Relaxed structures: ZrTiCoPd

In ZrTiCoPd, a fraction x of the Co atoms was replaced by Mn. Every composition used one cell of 12 atoms with 3 of these sites, and the atoms and the lattice relaxed.

ZrTiCoPd (started in P4mm), relaxed in BEEF-vdW (VASP):
{"group": "Cmm2", "cell": {"a": 4.243, "b": 4.244, "c": 7.087}, "sites": [["Co", "2b", 0, 0.5, 0.2725], ["Pd", "2b", 0, 0.5, 0.6976], ["Ti", "2a", 0, 0, 0.4556], ["Zr", "2a", 0, 0, 0.002]]}

ZrTiCoPd (started in P4mm), relaxed in HSE06 (our DFT code):
{"group": "Cmm2", "cell": {"a": 4.178, "b": 4.181, "c": 7.063}, "sites": [["Co", "2b", 0, 0.5, 0.276], ["Pd", "2b", 0, 0.5, 0.6939], ["Ti", "2a", 0, 0, 0.4588], ["Zr", "2a", 0, 0, 0.999]]}

Zr3Ti3MnCo2Pd3 (Cmm2), relaxed in PBEsol (our DFT code) (doubtful: it relaxed to a cell whose proportions differ from the given one's by over 8%):
{"group": "Cmm2", "cell": {"a": 4.164, "b": 12.489, "c": 7.004}, "sites": [["Co", "4e", 0, 0.1692, 0.2709], ["Mn", "2b", 0, 0.5, 0.2616], ["Pd", "2b", 0, 0.5, 0.6966], ["Pd", "4e", 0, 0.1665, 0.7], ["Ti", "2a", 0, 0, 0.4553], ["Ti", "4e", 0, 0.3349, 0.4582], ["Zr", "2a", 0, 0, 0.0047], ["Zr", "4e", 0, 0.3337, 0.0033]]}

Zr3Ti3MnCo2Pd3 (Cmm2), relaxed in BEEF-vdW (VASP):
{"group": "Cmm2", "cell": {"a": 4.243, "b": 12.723, "c": 7.098}, "sites": [["Co", "4e", 0, 0.1691, 0.2705], ["Mn", "2b", 0, 0.5, 0.26], ["Pd", "2b", 0, 0.5, 0.6968], ["Pd", "4e", 0, 0.1665, 0.7009], ["Ti", "2a", 0, 0, 0.4543], ["Ti", "4e", 0, 0.335, 0.4572], ["Zr", "2a", 0, 0, 0.0056], ["Zr", "4e", 0, 0.3337, 0.0046]]}

Zr3Ti3MnCo2Pd3 (Cmm2), relaxed in HSE06 (our DFT code):
{"group": "Cmm2", "cell": {"a": 4.182, "b": 12.56, "c": 7.073}, "sites": [["Co", "4e", 0, 0.1691, 0.2734], ["Mn", "2b", 0, 0.5, 0.2604], ["Pd", "2b", 0, 0.5, 0.6893], ["Pd", "4e", 0, 0.1662, 0.6978], ["Ti", "2a", 0, 0, 0.4551], ["Ti", "4e", 0, 0.3349, 0.4606], ["Zr", "2a", 0, 0, 0.0038], ["Zr", "4e", 0, 0.3348, 0.0056]]}

Zr3Ti3Mn2CoPd3 (Cmm2), relaxed in PBEsol (our DFT code) (doubtful: it relaxed to a cell whose proportions differ from the given one's by over 8%):
{"group": "Cmm2", "cell": {"a": 4.209, "b": 12.619, "c": 6.883}, "sites": [["Co", "2b", 0, 0.5, 0.2694], ["Mn", "4e", 0, 0.1647, 0.2594], ["Pd", "2b", 0, 0.5, 0.7022], ["Pd", "4e", 0, 0.1667, 0.7009], ["Ti", "2a", 0, 0, 0.4585], ["Ti", "4e", 0, 0.3319, 0.4562], ["Zr", "2a", 0, 0, 0.0051], ["Zr", "4e", 0, 0.3334, 0.0074]]}

Zr3Ti3Mn2CoPd3 (Cmm2), relaxed in HSE06 (our DFT code):
{"group": "Cmm2", "cell": {"a": 4.246, "b": 12.728, "c": 6.932}, "sites": [["Co", "2b", 0, 0.5, 0.2672], ["Mn", "4e", 0, 0.1646, 0.2572], ["Pd", "2b", 0, 0.5, 0.6997], ["Pd", "4e", 0, 0.1664, 0.6952], ["Ti", "2a", 0, 0, 0.4603], ["Ti", "4e", 0, 0.3316, 0.4578], ["Zr", "2a", 0, 0, 0.0081], ["Zr", "4e", 0, 0.3331, 0.0137]]}

ZrTiMnPd (P4mm), relaxed in r2SCAN (our DFT code):
{"group": "P4mm", "cell": {"a": 3.1, "c": 6.545}, "sites": [["Mn", "1b", 0.5, 0.5, 0.2523], ["Pd", "1b", 0.5, 0.5, 0.709], ["Ti", "1a", 0, 0, 0.4608], ["Zr", "1a", 0, 0, 0.0057]]}

ZrTiMnPd (started in P4mm), relaxed in PBEsol (our DFT code) (doubtful: it relaxed to a cell whose proportions differ from the given one's by over 8%):
{"group": "Cmm2", "cell": {"a": 4.305, "b": 4.309, "c": 6.599}, "sites": [["Mn", "2b", 0, 0.5, 0.255], ["Pd", "2b", 0, 0.5, 0.7075], ["Ti", "2a", 0, 0, 0.4585], ["Zr", "2a", 0, 0, 0.0067]]}

ZrTiMnPd (started in P4mm), relaxed in BEEF-vdW (VASP):
{"group": "Cmm2", "cell": {"a": 4.38, "b": 4.383, "c": 6.698}, "sites": [["Mn", "2b", 0, 0.5, 0.2539], ["Pd", "2b", 0, 0.5, 0.7086], ["Ti", "2a", 0, 0, 0.4572], ["Zr", "2a", 0, 0, 0.008]]}

ZrTiMnPd (P4mm), relaxed in HSE06 (our DFT code):
{"group": "P4mm", "cell": {"a": 3.142, "c": 6.36}, "sites": [["Mn", "1b", 0.5, 0.5, 0.2491], ["Pd", "1b", 0.5, 0.5, 0.7145], ["Ti", "1a", 0, 0, 0.4616], ["Zr", "1a", 0, 0, 0.0026]]}
